Relaxed structures: NbMo3

One point defect at a time was put into NbMo3: Nb vacancy; Mo vacancy (next to 8 Mo). The perfect cell has 32 atoms. Its lattice was held, and the atoms relaxed.

NbMo3 (P4/mmm), relaxed in r2SCAN+SOC:
{"group": "P4/mmm", "cell": {"a": 4.503, "c": 3.185}, "sites": [["Mo", "1c", 0.5, 0.5, 0], ["Mo", "2e", 0, 0.5, 0.5], ["Nb", "1a", 0, 0, 0]]}

A neutral Nb vacancy in NbMo3 (P4/mmm), 32-atom cell, relaxed in r2SCAN:
{"group": "I4/mmm", "cell": {"a": 9.004, "c": 12.74}, "sites": [["Mo", "8f", 0.25, 0.25, 0.25], ["Mo", "8h", 0.248, 0.248, 0], ["Mo", "16n", 0, 0.2467, 0.1227], ["Mo", "16n", 0, 0.2506, 0.3739], ["Nb", "2b", 0, 0, 0.5], ["Nb", "4c", 0, 0.5, 0], ["Nb", "4d", 0, 0.5, 0.25], ["Nb", "4e", 0, 0, 0.2484]]}

A neutral Nb vacancy in NbMo3 (P4/mmm), 32-atom cell, relaxed in PBEsol:
{"group": "I4/mmm", "cell": {"a": 8.94, "c": 12.647}, "sites": [["Mo", "8f", 0.25, 0.25, 0.25], ["Mo", "8h", 0.2481, 0.2481, 0], ["Mo", "16n", 0, 0.2468, 0.1227], ["Mo", "16n", 0, 0.2504, 0.3741], ["Nb", "2b", 0, 0, 0.5], ["Nb", "4c", 0, 0.5, 0], ["Nb", "4d", 0, 0.5, 0.25], ["Nb", "4e", 0, 0, 0.2482]]}

A neutral Nb vacancy in NbMo3 (P4/mmm), 32-atom cell, relaxed in r2SCAN+SOC:
{"group": "I4/mmm", "cell": {"a": 9.007, "c": 12.742}, "sites": [["Mo", "8f", 0.25, 0.25, 0.25], ["Mo", "8h", 0.248, 0.248, 0], ["Mo", "16n", 0, 0.2467, 0.1227], ["Mo", "16n", 0, 0.2506, 0.3739], ["Nb", "2b", 0, 0, 0.5], ["Nb", "4c", 0, 0.5, 0], ["Nb", "4d", 0, 0.5, 0.25], ["Nb", "4e", 0, 0, 0.2484]]}

A neutral Mo vacancy (next to 8 Mo) in NbMo3 (P4/mmm), 32-atom cell, relaxed in r2SCAN:
{"group": "I4/mmm", "cell": {"a": 9.004, "c": 12.74}, "sites": [["Mo", "2b", 0, 0, 0.5], ["Mo", "4c", 0, 0.5, 0], ["Mo", "4d", 0, 0.5, 0.25], ["Mo", "4e", 0, 0, 0.2483], ["Mo", "16n", 0, 0.2489, 0.1253], ["Mo", "16n", 0, 0.2504, 0.3755], ["Nb", "8f", 0.25, 0.25, 0.25], ["Nb", "8h", 0.2485, 0.2485, 0]]}

A neutral Mo vacancy (next to 8 Mo) in NbMo3 (P4/mmm), 32-atom cell, relaxed in PBEsol:
{"group": "I4/mmm", "cell": {"a": 8.94, "c": 12.647}, "sites": [["Mo", "2b", 0, 0, 0.5], ["Mo", "4c", 0, 0.5, 0], ["Mo", "4d", 0, 0.5, 0.25], ["Mo", "4e", 0, 0, 0.2483], ["Mo", "16n", 0, 0.2488, 0.1253], ["Mo", "16n", 0, 0.2502, 0.3755], ["Nb", "8f", 0.25, 0.25, 0.25], ["Nb", "8h", 0.2483, 0.2483, 0]]}

A neutral Mo vacancy (next to 8 Mo) in NbMo3 (P4/mmm), 32-atom cell, relaxed in r2SCAN+SOC:
{"group": "I4/mmm", "cell": {"a": 9.007, "c": 12.742}, "sites": [["Mo", "2b", 0, 0, 0.5], ["Mo", "4c", 0, 0.5, 0], ["Mo", "4d", 0, 0.5, 0.25], ["Mo", "4e", 0, 0, 0.2483], ["Mo", "16n", 0, 0.2489, 0.1253], ["Mo", "16n", 0, 0.2504, 0.3755], ["Nb", "8f", 0.25, 0.25, 0.25], ["Nb", "8h", 0.2486, 0.2486, 0]]}
